Relaxed structures from a DFT study of Sn on Se's site in InSe (R3m)

They can include metastable forms and reference structures, such as a clean host or a free molecule. Learned potentials proposed many of the starting structures, and made any amorphous part.

A periodic cell (In24Se23Sn, charge -2), relaxed in r2SCAN+rVV10:
48
Lattice="-8.0384 2.3205 -8.4174 -2.0096 -8.1217 -8.4174 -10.048 1.1602 8.4174" pbc="T T T"
In -10.042 -5.811 -14.073
Se -10.027 -3.465 -12.838
Sn -10.078 -5.809 -10.326
Se -5.974 -5.791 -9.693
Se -12.092 -2.286 -9.665
Se -8.007 -2.273 -9.691
In -8.221 -4.736 -8.553
In -11.892 -4.733 -8.524
In -16.086 -4.627 -8.4
In -14.053 -1.15 -8.375
In -10.051 -1.192 -8.44
In -6.044 -1.154 -8.412
In -12.071 -4.634 -5.732
In -8.014 -4.617 -5.747
In -4.034 -4.636 -5.66
In -10.052 -1.197 -5.653
In -16.044 -4.636 -5.627
In -6.037 -1.198 -5.637
In -14.039 -1.149 -5.599
Se -10.03 -5.824 -4.458
Se -6.018 -5.808 -4.376
Se -4.01 -2.331 -4.368
Se -6.009 1.144 -4.392
Se -10.068 1.155 -4.42
Se -14.056 -5.808 -4.349
Se -16.065 -2.313 -4.345
Se -12.04 -2.336 -4.338
Se -8.038 -2.32 -4.337
Se -14.063 1.168 -4.339
Se -8.019 -4.633 -1.252
Se -14.074 -1.151 -1.255
Se -10.105 -1.212 -1.272
Se -6.008 -1.227 -1.281
Se -2.02 -1.16 -1.25
Se -16.084 2.34 -1.258
Se -12.028 -4.652 -1.247
Se -12.119 2.33 -1.232
In -8.043 0.17 -0.146
In -14.065 -3.483 -0.013
In -10.02 -3.466 0.009
In -12.051 0.01 -0.006
In -4.065 0.016 -0.039
In -0.014 -0.008 -0.01
In -8.039 -0.059 2.659
In -4.063 0.007 2.745
In -10.009 -3.424 2.779
In -12.048 0.005 2.779
Se -10.051 -1.134 4.085

A periodic cell (In24Se23Sn), relaxed in r2SCAN+rVV10:
48
Lattice="-8.0384 2.3205 -8.4174 -2.0096 -8.1217 -8.4174 -10.048 1.1602 8.4174" pbc="T T T"
In -10.073 -5.802 -14.097
Se -10.062 -3.549 -12.694
Sn -10.061 -5.813 -10.014
Se -5.857 -5.826 -9.707
Se -12.093 -2.209 -9.706
Se -7.962 -2.156 -9.676
In -7.974 -4.606 -8.675
In -12.132 -4.615 -8.643
In -10.053 -1.143 -8.419
In -16.139 -4.624 -8.334
In -14.073 -1.162 -8.349
In -12.077 -4.634 -5.808
In -8.024 -4.644 -5.842
In -4.02 -4.644 -5.579
In -14.064 -1.161 -5.579
In -10.045 -1.149 -5.615
In -6.029 -1.125 -5.56
In -16.093 -4.641 -5.539
In -18.091 -1.182 -5.544
Se -10.042 -5.81 -4.568
Se -14.019 -5.796 -4.386
Se -6.081 -5.79 -4.402
Se -12.038 -2.366 -4.387
Se -8.038 -2.382 -4.412
Se -3.987 -2.3 -4.352
Se -14.101 1.182 -4.376
Se -16.065 -2.318 -4.282
Se -10.02 1.181 -4.3
Se -6.108 1.208 -4.26
Se -12.033 -4.652 -1.266
Se -10.144 -1.318 -1.286
Se -5.946 -1.263 -1.314
Se -2.015 -1.163 -1.296
Se -12.237 2.318 -1.288
Se -16.087 2.375 -1.269
Se -8.041 -4.642 -1.202
Se -14.086 -1.156 -1.212
In -8.045 -0.084 -0.242
In -14 -3.479 0.047
In -12.042 0.01 -0.018
In -4.02 -0.011 -0.015
In -0.035 -0.002 -0.039
In -10.065 -3.548 0.084
In -16.038 0.1 0.062
In -8.021 -0.03 2.596
In -12.036 0.004 2.763
In -4.024 -0.01 2.791
Se -9.997 -1.13 4.015

A periodic cell (In24Se23Sn, atomic moments summing to 1.2 μB), relaxed in r2SCAN+rVV10:
48
Lattice="-8.0384 2.3205 -8.4174 -2.0096 -8.1217 -8.4174 -10.048 1.1602 8.4174" pbc="T T T"
In -10.062 -5.818 -14.161
Se -10.035 -3.536 -12.79
Sn -10.02 -5.715 -10.296
Se -5.875 -5.821 -9.722
Se -12.069 -2.348 -9.674
Se -7.98 -2.253 -9.687
In -8.02 -4.707 -8.599
In -12.077 -4.784 -8.504
In -16.123 -4.616 -8.386
In -10.041 -1.188 -8.442
In -8.011 -4.645 -5.771
In -12.06 -4.661 -5.691
In -10.037 -1.181 -5.652
In -16.069 -4.623 -5.595
In -4.032 -4.638 -5.609
In -14.053 -1.162 -5.641
In -6.027 -1.168 -5.607
In -18.058 -1.15 -5.609
Se -14.055 -5.809 -4.36
Se -10.015 -5.77 -4.413
Se -6.044 -5.809 -4.38
Se -8.033 -2.361 -4.388
Se -12.045 -2.344 -4.389
Se -14.065 1.16 -4.384
Se -10.026 1.163 -4.39
Se -6.072 1.186 -4.356
Se -16.054 -2.304 -4.33
Se -4.017 -2.325 -4.331
Se -12.021 -4.62 -1.286
Se -8.035 -4.631 -1.263
Se -14.083 -1.166 -1.259
Se -10.096 -1.185 -1.274
Se -2.036 -1.197 -1.313
Se -6.059 -1.138 -1.267
Se -16.074 2.339 -1.293
Se -12.191 2.305 -1.281
In -14.017 -3.474 0.02
In -10.032 -3.481 0.015
In -6.027 -3.47 -0.005
In -16.059 0.044 0.02
In -12.088 -0.001 -0.004
In -4.017 0 -0.038
In -8.117 0.099 -0.041
In -12.069 -0.008 2.785
In -8.037 0.02 2.772
In -4.023 0.002 2.755
Se -10.041 -1.147 4.06
In -10.078 1.156 8.317

A periodic cell (In24Se23Sn, charge -1, atomic moments summing to 0.6 μB), relaxed in r2SCAN+rVV10:
48
Lattice="-8.0384 2.3205 -8.4174 -2.0096 -8.1217 -8.4174 -10.048 1.1602 8.4174" pbc="T T T"
In -10.057 -5.804 -14.065
Se -10.049 -3.504 -12.741
Sn -10.079 -5.818 -10.141
Se -5.9 -5.814 -9.705
Se -12.094 -2.235 -9.693
Se -7.982 -2.199 -9.687
In -12.048 -4.658 -8.598
In -8.073 -4.66 -8.635
In -16.117 -4.623 -8.354
In -14.064 -1.159 -8.354
In -10.053 -1.167 -8.426
In -12.076 -4.636 -5.781
In -8.013 -4.628 -5.812
In -16.073 -4.637 -5.568
In -4.025 -4.638 -5.607
In -14.055 -1.155 -5.581
In -10.051 -1.173 -5.629
In -6.029 -1.152 -5.591
In -18.077 -1.143 -5.572
Se -10.032 -5.813 -4.534
Se -14.031 -5.798 -4.366
Se -6.056 -5.795 -4.387
Se -12.042 -2.36 -4.366
Se -8.036 -2.356 -4.38
Se -3.993 -2.309 -4.355
Se -14.088 1.179 -4.357
Se -16.066 -2.314 -4.301
Se -10.049 1.166 -4.348
Se -6.058 1.178 -4.304
Se -10.132 -1.28 -1.281
Se -5.967 -1.255 -1.301
Se -2.014 -1.161 -1.266
Se -12.199 2.32 -1.267
Se -16.09 2.364 -1.254
Se -12.031 -4.654 -1.244
Se -8.033 -4.637 -1.217
Se -14.082 -1.153 -1.231
In -8.042 0.008 -0.201
In -14.03 -3.477 0.027
In -12.046 0.008 -0.012
In -4.041 0.001 -0.023
In -0.028 -0.004 -0.007
In -16.062 0.059 0.04
In -10.045 -3.512 0.064
In -8.03 -0.046 2.621
In -12.039 0.01 2.772
In -4.042 -0.001 2.774
Se -10.019 -1.123 4.053

A periodic cell (In24Se23Sn, charge -2), relaxed in r2SCAN+rVV10:
48
Lattice="-8.0384 2.3205 -8.4174 -2.0096 -8.1217 -8.4174 -10.048 1.1602 8.4174" pbc="T T T"
In -10.057 -5.808 -14.106
Se -10.011 -3.508 -12.838
Se -8.049 -2.333 -9.752
Se -6.046 -5.786 -9.713
Se -12.027 -2.329 -9.744
Se -10.041 -5.807 -9.638
In -16.058 -4.66 -8.499
In -10.036 -1.173 -8.454
In -12.087 -4.641 -8.363
In -4.057 -4.632 -8.421
In -6.055 -1.226 -8.427
In -8.027 -4.611 -8.325
In -16.071 -4.642 -5.725
In -10.043 -1.172 -5.662
In -6.028 -1.19 -5.658
In -14.046 -1.115 -5.722
In -11.883 -4.734 -5.56
In -4.01 -4.64 -5.65
In -8.241 -4.712 -5.518
Se -16.055 -2.319 -4.472
Se -14.128 -5.808 -4.446
Se -5.983 -5.785 -4.41
Se -12.089 -2.273 -4.446
Se -3.987 -2.309 -4.402
Se -8.015 -2.243 -4.369
Se -14.021 1.118 -4.383
Se -10.047 1.173 -4.429
Se -6.024 1.176 -4.448
Sn -10.069 -5.826 -3.74
Se -6.009 -1.144 -1.352
Se -12.051 2.313 -1.358
Se -12.1 -4.624 -1.308
Se -8 -4.639 -1.327
Se -14.085 -1.174 -1.312
Se -10.049 -1.151 -1.336
Se -2.019 -1.156 -1.302
Se -16.096 2.265 -1.285
In -10.045 -3.472 -0.087
In -5.983 -3.456 -0.071
In -12.06 0.003 -0.07
In -4.04 0.012 -0.032
In -8.021 -0.044 0.059
In -10.046 -3.502 2.689
In -12.038 0.008 2.716
In -4.047 0.024 2.76
In -8.016 0.187 2.865
Se -10.072 -1.231 3.95
In -10.059 1.163 8.37

A periodic cell (In24Se23Sn), relaxed in r2SCAN+rVV10:
48
Lattice="-8.0384 2.3205 -8.4174 -2.0096 -8.1217 -8.4174 -10.048 1.1602 8.4174" pbc="T T T"
In -10.076 -5.828 -14.103
Se -10.021 -3.536 -12.82
Se -6.072 -5.783 -9.683
Se -8.049 -2.354 -9.668
Se -12.034 -2.345 -9.742
Se -10.043 -5.789 -9.55
In -16.069 -4.645 -8.498
In -10.066 -1.157 -8.438
In -12.099 -4.612 -8.333
In -8.025 -4.631 -8.276
In -3.933 -4.659 -5.718
In -16.112 -4.623 -5.716
In -14.063 -1.167 -5.749
In -5.989 -1.076 -5.727
In -10.066 -1.165 -5.646
In -12.131 -4.611 -5.508
In -7.968 -4.581 -5.442
Se -4.04 -2.334 -4.459
Se -14.215 -5.823 -4.377
Se -5.867 -5.803 -4.384
Se -16.054 -2.318 -4.445
Se -12.108 -2.224 -4.366
Se -7.957 -2.161 -4.391
Se -14.002 1.065 -4.382
Se -10.05 1.163 -4.393
Se -6.038 1.204 -4.413
Sn -10.065 -5.816 -4.15
Se -12.014 -4.687 -1.399
Se -8.046 -4.656 -1.378
Se -16.087 2.373 -1.393
Se -14.051 -1.154 -1.325
Se -2.029 -1.167 -1.327
Se -10.017 -1.149 -1.288
Se -6.052 -1.115 -1.295
Se -12.031 2.328 -1.31
In -14.044 -3.492 -0.097
In -10.044 -3.496 -0.082
In -6.009 -3.471 -0.114
In -16.071 0.027 -0.098
In -12.047 0.005 -0.039
In -4.02 0.002 -0.021
In -8.043 -0.017 0.097
In -10.058 -3.571 2.696
In -12.046 -0.001 2.755
In -4.03 0.007 2.768
In -8.067 -0.089 2.93
Se -10.138 -1.324 4.024
In -10.066 1.145 8.358

A periodic cell (In24Se23Sn, atomic moments summing to 1.2 μB), relaxed in r2SCAN+rVV10:
48
Lattice="-8.0384 2.3205 -8.4174 -2.0096 -8.1217 -8.4174 -10.048 1.1602 8.4174" pbc="T T T"
In -10.077 -5.817 -14.081
Se -10.018 -3.5 -12.823
Se -10.025 -5.755 -9.703
Se -6.052 -5.782 -9.707
Se -12.048 -2.326 -9.704
Se -8.038 -2.347 -9.704
In -16.055 -4.636 -8.47
In -12.071 -4.65 -8.411
In -10.039 -1.156 -8.447
In -8.031 -4.638 -8.331
In -16.109 -4.623 -5.69
In -3.963 -4.643 -5.7
In -10.044 -1.187 -5.66
In -14.051 -1.149 -5.652
In -6.012 -1.139 -5.695
In -12.05 -4.832 -5.599
In -8.044 -4.707 -5.493
Se -14.193 -5.833 -4.383
Se -5.884 -5.818 -4.386
Se -12.052 -2.373 -4.426
Se -16.061 -2.317 -4.404
Se -7.99 -2.26 -4.402
Se -4.034 -2.337 -4.412
Se -10.062 1.137 -4.394
Se -14.103 1.2 -4.426
Se -6.043 1.17 -4.415
Sn -10.022 -5.8 -3.774
Se -14.063 -1.151 -1.35
Se -12.024 -4.649 -1.34
Se -8.006 -4.62 -1.302
Se -10.059 -1.151 -1.329
Se -2.015 -1.164 -1.328
Se -6.02 -1.138 -1.304
Se -12.054 2.321 -1.333
Se -16.084 2.364 -1.342
In -14.07 -3.462 -0.073
In -16.072 -0.006 -0.073
In -8.049 0.03 -0.07
In -10.032 -3.462 -0.046
In -5.989 -3.448 -0.017
In -12.07 0.007 -0.048
In -4.006 0.013 -0.031
In -10.036 -3.508 2.734
In -12.085 -0.01 2.749
In -8.141 0.088 2.739
In -4.019 0.005 2.757
Se -10.087 -1.211 4.005
In -10.074 1.158 8.38

A periodic cell (In24Se23Sn, charge -1, atomic moments summing to 0.6 μB), relaxed in r2SCAN+rVV10:
48
Lattice="-8.0384 2.3205 -8.4174 -2.0096 -8.1217 -8.4174 -10.048 1.1602 8.4174" pbc="T T T"
In -10.064 -5.817 -14.117
Se -10.015 -3.524 -12.833
Se -6.062 -5.783 -9.7
Se -12.033 -2.339 -9.74
Se -8.049 -2.35 -9.707
Se -10.04 -5.795 -9.586
In -16.068 -4.656 -8.509
In -10.052 -1.168 -8.444
In -12.095 -4.625 -8.339
In -8.022 -4.621 -8.294
In -16.09 -4.634 -5.728
In -3.971 -4.65 -5.686
In -14.053 -1.144 -5.736
In -6.009 -1.131 -5.692
In -10.056 -1.161 -5.649
In -12.01 -4.669 -5.523
In -8.082 -4.626 -5.472
Se -16.056 -2.32 -4.464
Se -14.179 -5.818 -4.408
Se -5.914 -5.795 -4.388
Se -4.017 -2.323 -4.427
Se -12.099 -2.242 -4.398
Se -7.987 -2.187 -4.369
Se -14.007 1.088 -4.381
Se -10.044 1.176 -4.413
Se -6.031 1.195 -4.435
Sn -10.051 -5.821 -3.941
Se -12.052 -4.659 -1.371
Se -8.028 -4.65 -1.362
Se -16.093 2.311 -1.351
Se -14.069 -1.169 -1.322
Se -2.029 -1.167 -1.319
Se -10.029 -1.143 -1.307
Se -6.037 -1.124 -1.313
Se -12.037 2.321 -1.335
In -14.069 -3.489 -0.056
In -10.047 -3.484 -0.093
In -6.001 -3.467 -0.095
In -16.086 -0.021 -0.054
In -12.059 0.005 -0.055
In -4.028 0.01 -0.026
In -8.035 -0.021 0.084
In -10.054 -3.538 2.686
In -12.049 0.004 2.737
In -4.037 0.02 2.766
In -8.05 0.028 2.909
Se -10.118 -1.285 3.992
In -10.062 1.151 8.349

A periodic cell (In24Se23Sn), relaxed in r2SCAN+rVV10:
48
Lattice="-8.0384 2.3205 -8.4174 -2.0096 -8.1217 -8.4174 -10.048 1.1602 8.4174" pbc="T T T"
In -10.071 -5.818 -14.061
Se -10.001 -3.464 -12.829
Se -10.167 -5.753 -9.823
Se -6.003 -5.836 -9.827
Se -8.074 -2.316 -9.79
Se -12.122 -2.328 -9.702
In -8.072 -4.704 -8.629
In -10.088 -1.178 -8.499
In -6.109 -1.135 -8.5
In -2.066 -8.09 -8.427
In -16.067 -4.62 -8.38
In -12.104 -4.63 -8.332
In -7.998 -5.181 -5.878
In -3.967 -4.668 -5.725
In -10.131 -1.302 -5.725
In -6.147 -1.287 -5.654
In -12.004 2.204 -5.697
In -16.161 -4.649 -5.607
In -14.118 -1.087 -5.593
In -12.021 -4.836 -5.501
Se -8.232 -2.779 -4.582
Se -5.882 -5.908 -4.458
Se -12.141 -2.351 -4.406
Se -4.05 -2.364 -4.436
Se -16.108 -2.308 -4.354
Se -10.021 1.017 -4.425
Se -6.114 1.053 -4.388
Se -14.099 1.265 -4.393
Se -14.197 -5.826 -4.347
Sn -9.873 -5.442 -3.582
Se -6.044 -1.156 -1.361
Se -1.998 -1.172 -1.34
Se -14.112 -1.101 -1.318
Se -10.091 -1.142 -1.33
Se -16.093 2.438 -1.318
Se -12.092 2.36 -1.291
Se -12.058 -4.585 -1.248
Se -7.988 -4.582 -1.155
In -14.142 -3.433 -0.077
In -4.027 -0.018 -0.084
In -8.059 0.053 -0.114
In -10.048 -3.395 0.039
In -12.085 0.036 -0.037
In -5.971 -3.386 0.06
In -7.91 0.389 2.656
In -10.011 -3.356 2.813
In -12.082 0.022 2.755
Se -9.921 -0.954 3.965

A periodic cell (In64Se63Sn, charge -2), relaxed in r2SCAN+rVV10:
128
Lattice="-16.0767 0 0 -8.0384 -13.9229 0 -8.0384 -4.641 16.8348" pbc="T T T"
In -12.047 -6.961 0.018
In -8.043 -6.97 -0.001
In -4.041 -6.96 0.022
In -10.057 -3.49 -0.001
In -6.03 -3.491 -0.001
In -8.049 -0.033 0.028
In -16.082 -13.965 2.803
In -24.117 -13.926 2.772
In -20.102 -13.93 2.771
In -12.061 -13.931 2.769
In -22.113 -10.446 2.77
In -18.092 -10.445 2.758
In -14.071 -10.447 2.753
In -10.046 -10.447 2.769
In -20.127 -6.95 2.798
In -16.081 -6.969 2.752
In -12.035 -6.951 2.793
In -8.044 -6.966 2.781
In -18.092 -3.483 2.768
In -14.065 -3.482 2.768
In -10.052 -3.487 2.781
In -6.031 -3.485 2.781
Se -20.097 -11.605 4.034
Se -16.081 -11.612 4.023
Se -12.065 -11.605 4.03
Se -8.042 -11.611 4.044
Se -18.092 -8.124 4.027
Se -14.069 -8.126 4.023
Se -16.079 -4.652 4.027
Se -14.074 -1.164 4.044
Se -2.01 -1.163 4.04
Se -10.04 -8.139 4.061
Se -6.048 -8.138 4.062
Se -12.064 -4.631 4.062
Se -8.041 -4.646 4.054
Se -4.02 -4.629 4.062
Se -10.072 -1.174 4.065
Se -6.014 -1.172 4.066
Se -20.116 -13.929 7.123
Se -16.084 -13.93 7.111
Se -12.052 -13.931 7.108
Se -22.121 -10.453 7.116
Se -10.042 -10.451 7.118
Se -18.093 -10.444 7.114
Se -14.073 -10.444 7.103
Se -20.107 -6.963 7.109
Se -16.076 -6.963 7.105
Se -12.057 -6.962 7.113
Se -8.047 -6.966 7.141
Se -18.089 -3.473 7.11
Se -14.069 -3.471 7.115
Se -10.057 -3.481 7.144
Se -6.038 -3.486 7.139
Se -24.118 -13.924 7.234
In -20.119 -16.234 8.414
In -18.107 -12.776 8.378
In -14.056 -12.775 8.369
In -24.119 -9.303 8.41
In -20.121 -9.291 8.377
In -16.078 -9.282 8.379
In -12.048 -9.293 8.374
In -18.09 -5.787 8.367
In -14.068 -5.783 8.377
In -10.058 -5.804 8.405
In -6.03 -5.809 8.401
In -20.085 -2.315 8.399
In -8.044 -2.316 8.402
In -10.081 -12.753 8.517
In -22.087 -12.747 8.528
In -16.079 -2.354 8.515
In -14.07 -12.775 11.146
In -18.098 -5.795 11.144
In -28.112 -16.233 11.188
In -20.127 -16.225 11.204
In -16.082 -16.229 11.184
In -18.09 -12.772 11.155
In -24.121 -9.311 11.199
In -20.108 -9.277 11.153
In -16.075 -9.281 11.159
In -12.053 -9.277 11.151
In -22.099 -5.81 11.182
In -14.061 -5.798 11.154
In -10.062 -5.807 11.187
In -24.118 -16.066 11.317
In -25.973 -12.857 11.319
In -22.272 -12.85 11.332
Se -16.079 -13.91 12.44
Se -12.133 -13.926 12.441
Se -18.086 -10.44 12.417
Se -14.07 -10.446 12.416
Se -10.093 -10.388 12.445
Se -20.086 -6.966 12.437
Se -16.083 -6.962 12.416
Se -12.071 -6.97 12.443
Se -8.042 -6.958 12.437
Se -18.122 -3.544 12.443
Se -14.04 -3.547 12.449
Se -10.049 -3.483 12.437
Se -6.036 -3.484 12.43
Se -20.03 -13.915 12.452
Se -22.071 -10.38 12.45
Sn -24.126 -13.93 13.088
Se -28.145 -16.254 15.545
Se -20.097 -16.255 15.543
Se -24.122 -9.284 15.543
Se -24.125 -16.293 15.573
Se -16.083 -16.248 15.555
Se -26.163 -12.759 15.566
Se -22.085 -12.758 15.568
Se -18.088 -12.759 15.557
Se -14.075 -12.76 15.558
Se -20.091 -9.293 15.555
Se -16.082 -9.289 15.567
Se -12.074 -9.295 15.554
Se -22.109 -5.811 15.556
Se -18.087 -5.819 15.559
Se -14.084 -5.818 15.562
Se -10.056 -5.811 15.558
In -26.134 -15.094 16.811
In -22.111 -15.098 16.808
In -18.096 -15.082 16.818
In -14.07 -15.083 16.819
In -24.125 -11.608 16.805
In -22.105 -8.137 16.818
In -10.061 -8.139 16.818
In -20.094 -4.649 16.82
In -12.074 -4.65 16.819
In -8.043 -4.647 16.824

A periodic cell (In64Se63Sn), relaxed in r2SCAN+rVV10:
128
Lattice="-16.0767 0 0 -8.0384 -13.9229 0 -8.0384 -4.641 16.8348" pbc="T T T"
In -20.098 -13.925 2.742
In -16.07 -13.91 2.721
In -12.046 -13.925 2.741
In -22.106 -10.45 2.743
In -18.084 -10.443 2.744
In -14.059 -10.446 2.745
In -10.036 -10.448 2.744
In -20.084 -6.965 2.726
In -16.074 -6.958 2.745
In -12.052 -6.963 2.733
In -18.08 -3.475 2.743
In -14.061 -3.473 2.744
In -24.108 -13.924 2.751
In -8.034 -6.956 2.756
In -10.036 -3.485 2.753
In -6.029 -3.484 2.752
Se -20.09 -11.604 4.012
Se -16.073 -11.601 4.007
Se -12.052 -11.605 4.012
Se -8.033 -11.607 4.027
Se -18.082 -8.124 4.008
Se -14.062 -8.122 4.002
Se -10.048 -8.126 4.011
Se -6.015 -8.125 4.005
Se -16.071 -4.641 4.012
Se -12.056 -4.645 4.01
Se -8.032 -4.641 4.036
Se -4.011 -4.648 4.005
Se -14.063 -1.16 4.027
Se -10.037 -1.152 4
Se -6.029 -1.152 4.002
Se -2.004 -1.16 4.023
Se -16.08 -13.933 7.085
Se -18.085 -10.443 7.096
Se -14.068 -10.445 7.09
Se -20.106 -6.963 7.086
Se -16.078 -6.962 7.091
Se -12.05 -6.96 7.089
Se -8.04 -6.978 7.133
Se -18.077 -3.465 7.145
Se -14.08 -3.467 7.149
Se -10.06 -3.476 7.135
Se -6.024 -3.48 7.134
Se -20.125 -13.92 7.162
Se -12.036 -13.923 7.152
Se -22.117 -10.474 7.163
Se -10.041 -10.468 7.157
Se -24.116 -13.926 7.347
In -20.104 -16.243 8.426
In -18.078 -12.764 8.366
In -14.079 -12.765 8.361
In -24.117 -9.291 8.425
In -20.093 -9.277 8.366
In -16.073 -9.281 8.366
In -12.065 -9.276 8.366
In -18.094 -5.811 8.36
In -14.062 -5.812 8.364
In -10.054 -5.806 8.391
In -6.024 -5.81 8.39
In -20.095 -2.322 8.42
In -8.041 -2.313 8.391
In -10.096 -12.742 8.535
In -16.079 -2.383 8.526
In -22.064 -12.743 8.552
In -18.035 -12.755 11.143
In -14.118 -12.756 11.139
In -16.074 -9.279 11.149
In -20.063 -9.244 11.143
In -12.088 -9.243 11.142
In -18.105 -5.848 11.138
In -14.047 -5.845 11.142
In -28.125 -16.242 11.207
In -20.103 -16.239 11.213
In -16.078 -16.235 11.174
In -24.113 -9.294 11.212
In -22.098 -5.809 11.173
In -10.054 -5.806 11.174
In -24.116 -16.422 11.345
In -26.279 -12.678 11.356
In -21.957 -12.681 11.377
Se -18.076 -10.438 12.421
Se -14.074 -10.439 12.42
Se -20.094 -6.963 12.45
Se -16.076 -6.968 12.419
Se -8.039 -6.95 12.441
Se -10.035 -3.49 12.442
Se -6.041 -3.49 12.437
Sn -24.124 -13.931 12.467
Se -19.938 -13.934 12.505
Se -16.075 -13.923 12.452
Se -12.213 -13.936 12.496
Se -22.035 -10.304 12.504
Se -10.116 -10.308 12.499
Se -12.058 -6.963 12.451
Se -18.171 -3.61 12.496
Se -13.984 -3.607 12.499
Se -16.073 -16.25 15.52
Se -28.131 -16.246 15.524
Se -24.109 -16.208 15.493
Se -20.089 -16.246 15.525
Se -26.092 -12.778 15.496
Se -22.121 -12.775 15.506
Se -18.069 -12.762 15.53
Se -14.072 -12.764 15.529
Se -24.11 -9.282 15.525
Se -20.081 -9.276 15.527
Se -16.072 -9.285 15.518
Se -12.06 -9.275 15.523
Se -22.103 -5.804 15.521
Se -18.085 -5.812 15.526
Se -14.058 -5.814 15.523
Se -10.039 -5.803 15.524
In -26.126 -15.087 16.795
In -22.093 -15.088 16.797
In -18.075 -15.086 16.795
In -14.068 -15.089 16.794
In -24.11 -11.596 16.797
In -20.084 -11.6 16.777
In -16.07 -11.592 16.809
In -12.052 -11.602 16.768
In -22.096 -8.121 16.794
In -18.069 -8.128 16.807
In -14.072 -8.13 16.804
In -10.046 -8.121 16.794
In -20.095 -4.646 16.793
In -16.069 -4.641 16.763
In -12.05 -4.647 16.792
In -8.031 -4.643 16.799

A periodic cell (In64Se63Sn, charge -1, atomic moments summing to 0.6 μB), relaxed in r2SCAN+rVV10:
128
Lattice="-16.0767 0 0 -8.0384 -13.9229 0 -8.0384 -4.641 16.8348" pbc="T T T"
In -24.112 -13.925 2.763
In -20.101 -13.928 2.759
In -16.075 -13.936 2.764
In -12.054 -13.928 2.758
In -22.11 -10.448 2.758
In -18.087 -10.444 2.755
In -14.066 -10.447 2.753
In -10.041 -10.447 2.758
In -20.102 -6.959 2.764
In -16.077 -6.965 2.752
In -12.046 -6.958 2.764
In -8.038 -6.961 2.769
In -18.086 -3.479 2.757
In -14.064 -3.478 2.758
In -10.044 -3.487 2.769
In -6.029 -3.484 2.768
Se -20.094 -11.605 4.024
Se -16.077 -11.607 4.02
Se -12.058 -11.605 4.023
Se -8.037 -11.609 4.038
Se -18.086 -8.124 4.022
Se -14.065 -8.124 4.017
Se -10.045 -8.131 4.036
Se -6.03 -8.13 4.033
Se -16.075 -4.646 4.021
Se -12.06 -4.64 4.037
Se -8.036 -4.644 4.046
Se -4.015 -4.64 4.035
Se -14.069 -1.162 4.038
Se -10.053 -1.163 4.034
Se -6.022 -1.163 4.036
Se -2.006 -1.161 4.033
Se -16.08 -13.93 7.107
Se -12.042 -13.922 7.139
Se -10.042 -10.46 7.145
Se -18.089 -10.441 7.111
Se -14.069 -10.439 7.105
Se -20.108 -6.957 7.104
Se -16.074 -6.96 7.104
Se -12.052 -6.957 7.11
Se -8.044 -6.969 7.145
Se -18.081 -3.467 7.139
Se -14.078 -3.462 7.143
Se -10.058 -3.476 7.145
Se -6.031 -3.479 7.145
Se -20.12 -13.921 7.151
Se -22.119 -10.458 7.151
Se -24.116 -13.921 7.31
In -28.127 -16.237 8.415
In -20.11 -16.236 8.425
In -16.082 -16.236 8.404
In -18.09 -12.767 8.377
In -14.066 -12.765 8.371
In -24.121 -9.293 8.424
In -20.105 -9.278 8.377
In -16.077 -9.278 8.378
In -12.054 -9.281 8.376
In -18.091 -5.798 8.369
In -14.065 -5.792 8.376
In -10.055 -5.801 8.404
In -6.029 -5.805 8.402
In -10.09 -12.744 8.538
In -16.082 -2.365 8.536
In -22.073 -12.74 8.55
In -14.093 -12.763 11.15
In -18.099 -5.818 11.148
In -28.121 -16.237 11.205
In -20.114 -16.23 11.215
In -16.078 -16.228 11.189
In -18.061 -12.759 11.156
In -24.116 -9.299 11.214
In -20.084 -9.258 11.155
In -16.071 -9.277 11.162
In -12.072 -9.256 11.155
In -22.097 -5.808 11.187
In -14.054 -5.82 11.155
In -10.058 -5.804 11.19
In -24.117 -16.254 11.348
In -26.137 -12.757 11.35
In -22.097 -12.754 11.365
Se -18.078 -10.435 12.425
Se -14.071 -10.441 12.426
Se -20.087 -6.963 12.45
Se -16.08 -6.962 12.424
Se -8.039 -6.951 12.446
Se -10.041 -3.484 12.446
Se -6.039 -3.486 12.442
Se -19.976 -13.924 12.488
Se -16.076 -13.912 12.453
Se -12.177 -13.931 12.478
Se -22.05 -10.333 12.488
Se -10.106 -10.336 12.481
Se -12.065 -6.963 12.455
Se -18.152 -3.578 12.481
Se -14.005 -3.58 12.484
Sn -24.121 -13.924 12.803
Se -28.138 -16.251 15.532
Se -20.093 -16.251 15.532
Se -24.116 -16.249 15.53
Se -16.077 -16.249 15.536
Se -26.125 -12.771 15.53
Se -22.105 -12.769 15.534
Se -18.079 -12.761 15.541
Se -14.071 -12.762 15.542
Se -24.114 -9.284 15.531
Se -20.086 -9.286 15.539
Se -16.076 -9.288 15.54
Se -12.066 -9.286 15.536
Se -22.105 -5.808 15.537
Se -18.084 -5.815 15.541
Se -14.071 -5.815 15.54
Se -10.048 -5.808 15.539
In -26.13 -15.093 16.803
In -22.101 -15.095 16.802
In -18.085 -15.085 16.804
In -14.067 -15.087 16.804
In -24.116 -11.601 16.801
In -20.087 -11.602 16.812
In -16.075 -11.602 16.818
In -12.062 -11.602 16.81
In -22.1 -8.13 16.804
In -18.081 -8.131 16.817
In -14.069 -8.131 16.816
In -10.051 -8.131 16.804
In -16.076 -4.654 16.812
In -20.094 -4.648 16.805
In -12.061 -4.648 16.804
In -8.036 -4.646 16.809
